Relaxed structures: Mg3IrO6

In Mg3IrO6, one Ir atom in 4 (site 2 of 2) was replaced by Os or Pt. All runs used one cell of 40 atoms, in which the atoms and the lattice relaxed.

Mg3IrO6 (R-3), spin-polarized, not the ground state, relaxed in r2SCAN:
{"group": "R-3", "cell": {"a": 8.583, "c": 10.188}, "sites": [["Ir", "3a", 0, 0, 0], ["Ir", "3b", 0, 0, 0.5], ["Mg", "18f", 0.0424, 0.2677, 0.2073], ["O", "18f", 0.0241, 0.1866, 0.8836], ["O", "18f", 0.0243, 0.201, 0.3993]]}

Mg3IrO6 (R-3), spin-polarized, not the ground state, relaxed in PBEsol:
{"group": "R-3", "cell": {"a": 8.586, "c": 10.192}, "sites": [["Ir", "3a", 0, 0, 0], ["Ir", "3b", 0, 0, 0.5], ["Mg", "18f", 0.0423, 0.2675, 0.207], ["O", "18f", 0.0235, 0.2006, 0.3993], ["O", "18f", 0.024, 0.187, 0.8837]]}

Mg3IrO6 (R-3), spin-polarized, not the ground state, relaxed in r2SCAN+D3(BJ)-ATM:
{"group": "R-3", "cell": {"a": 8.564, "c": 10.158}, "sites": [["Ir", "3a", 0, 0, 0], ["Ir", "3b", 0, 0, 0.5], ["Mg", "18f", 0.0425, 0.2678, 0.2071], ["O", "18f", 0.0236, 0.201, 0.3991], ["O", "18f", 0.0242, 0.1869, 0.8834]]}

Mg3IrO6 (R-3), spin-polarized, not the ground state, relaxed in HSE06:
{"group": "R-3", "cell": {"a": 8.57, "c": 10.19}, "sites": [["Ir", "3a", 0, 0, 0], ["Ir", "3b", 0, 0, 0.5], ["Mg", "18f", 0.0422, 0.2676, 0.2081], ["O", "18f", 0.0241, 0.1858, 0.8849], ["O", "18f", 0.0257, 0.2, 0.3999]]}

Os substituting for Ir (site 2 of 2) in Mg3IrO6 (R-3), 1 in 4, spin-polarized, not the ground state, relaxed in r2SCAN:
{"group": "R-3", "cell": {"a": 8.579, "c": 20.392}, "sites": [["Ir", "3b", 0, 0, 0.5], ["Ir", "6c", 0, 0, 0.2503], ["Mg", "18f", 0.0373, 0.2617, 0.6457], ["Mg", "18f", 0.042, 0.2679, 0.1474], ["O", "18f", 0.0206, 0.186, 0.3095], ["O", "18f", 0.0212, 0.1945, 0.0505], ["O", "18f", 0.0237, 0.187, 0.8079], ["O", "18f", 0.0273, 0.2032, 0.5503], ["Os", "3a", 0, 0, 0]]}

Os substituting for Ir (site 2 of 2) in Mg3IrO6 (R-3), 1 in 4, spin-polarized, not the ground state, relaxed in PBEsol:
{"group": "R-3", "cell": {"a": 8.578, "c": 20.451}, "sites": [["Ir", "3b", 0, 0, 0.5], ["Ir", "6c", 0, 0, 0.2506], ["Mg", "18f", 0.0358, 0.2597, 0.6451], ["Mg", "18f", 0.0422, 0.2682, 0.1481], ["O", "18f", 0.0198, 0.1862, 0.3099], ["O", "18f", 0.0223, 0.1925, 0.051], ["O", "18f", 0.0239, 0.1874, 0.8075], ["O", "18f", 0.0272, 0.2037, 0.55], ["Os", "3a", 0, 0, 0]]}

Os substituting for Ir (site 2 of 2) in Mg3IrO6 (R-3), 1 in 4, spin-polarized, not the ground state, relaxed in r2SCAN+D3(BJ)-ATM:
{"group": "R-3", "cell": {"a": 8.558, "c": 20.306}, "sites": [["Ir", "3b", 0, 0, 0.5], ["Ir", "6c", 0, 0, 0.2503], ["Mg", "18f", 0.0375, 0.2621, 0.646], ["Mg", "18f", 0.042, 0.2681, 0.1475], ["O", "18f", 0.0198, 0.1944, 0.0506], ["O", "18f", 0.0208, 0.1863, 0.3095], ["O", "18f", 0.0236, 0.1872, 0.808], ["O", "18f", 0.027, 0.2034, 0.5504], ["Os", "3a", 0, 0, 0]]}

Pt substituting for Ir (site 2 of 2) in Mg3IrO6 (R-3), 1 in 4, spin-polarized, not the ground state, relaxed in r2SCAN:
{"group": "R-3", "cell": {"a": 8.585, "c": 20.348}, "sites": [["Ir", "3b", 0, 0, 0.5], ["Ir", "6c", 0, 0, 0.2497], ["Mg", "18f", 0.0416, 0.2666, 0.1458], ["Mg", "18f", 0.0444, 0.2699, 0.6469], ["O", "18f", 0.0214, 0.2046, 0.0501], ["O", "18f", 0.0232, 0.1863, 0.8086], ["O", "18f", 0.0236, 0.1996, 0.5506], ["O", "18f", 0.0258, 0.1872, 0.3073], ["Pt", "3a", 0, 0, 0]]}

Pt substituting for Ir (site 2 of 2) in Mg3IrO6 (R-3), 1 in 4, spin-polarized, not the ground state, relaxed in PBEsol:
{"group": "R-3", "cell": {"a": 8.594, "c": 20.33}, "sites": [["Ir", "3b", 0, 0, 0.5], ["Ir", "6c", 0, 0, 0.2494], ["Mg", "18f", 0.0416, 0.2665, 0.1455], ["Mg", "18f", 0.0459, 0.272, 0.6473], ["O", "18f", 0.0199, 0.1973, 0.5507], ["O", "18f", 0.0232, 0.1864, 0.8088], ["O", "18f", 0.0236, 0.2073, 0.0499], ["O", "18f", 0.0274, 0.188, 0.3065], ["Pt", "3a", 0, 0, 0]]}

Pt substituting for Ir (site 2 of 2) in Mg3IrO6 (R-3), 1 in 4, spin-polarized, not the ground state, relaxed in r2SCAN+D3(BJ)-ATM:
{"group": "R-3", "cell": {"a": 8.563, "c": 20.288}, "sites": [["Ir", "3b", 0, 0, 0.5], ["Ir", "6c", 0, 0, 0.2497], ["Mg", "18f", 0.0418, 0.2669, 0.146], ["Mg", "18f", 0.0444, 0.2698, 0.6469], ["O", "18f", 0.0204, 0.2042, 0.0502], ["O", "18f", 0.0232, 0.2, 0.5507], ["O", "18f", 0.0233, 0.1867, 0.8085], ["O", "18f", 0.0257, 0.1874, 0.3075], ["Pt", "3a", 0, 0, 0]]}
